Relaxed structures: LuNi2B2C

The amount of Fe in LuNi2B2C was varied, by putting it in place of one Ni atom in cells of 30 and 12 atoms. In each cell the atoms and the lattice relaxed.

Fe substituting for Ni in LuNi2B2C (I4/mmm), 10% Fe, relaxed in PBE (VASP):
{"group": "I-4", "cell": {"a": 7.768, "c": 10.538}, "sites": [["B", "4e", 0, 0, 0.3582], ["B", "8g", 0.0955, 0.6906, 0.1408], ["B", "8g", 0.0995, 0.7019, 0.8568], ["C", "2b", 0, 0, 0.5], ["C", "8g", 0.1014, 0.7024, 0.9983], ["Fe", "2c", 0, 0.5, 0.25], ["Lu", "2a", 0, 0, 0], ["Lu", "8g", 0.0986, 0.6983, 0.4987], ["Ni", "2d", 0, 0.5, 0.75], ["Ni", "8g", 0.0998, 0.1983, 0.2511], ["Ni", "8g", 0.1025, 0.1991, 0.7504]]}

Fe substituting for Ni in LuNi2B2C (I4/mmm), 25% Fe, relaxed in PBE (VASP):
12
Lattice="3.48 3.48 0 3.4806 -3.4806 0 1.74 1.74 -5.2515" pbc="T T T"
B 3.398 -0.006 -3.752
B 3.562 3.486 -3.752
Ni 3.48 -1.74 -2.626
Fe 1.74 0 -2.626
Ni 5.22 0 -2.626
Ni 3.48 1.74 -2.626
B 1.734 1.658 -1.499
B 5.226 1.822 -1.499
C 1.764 -1.764 0
C 5.197 -1.717 0
Lu 0.016 -0.016 0
Lu 3.464 0.016 0
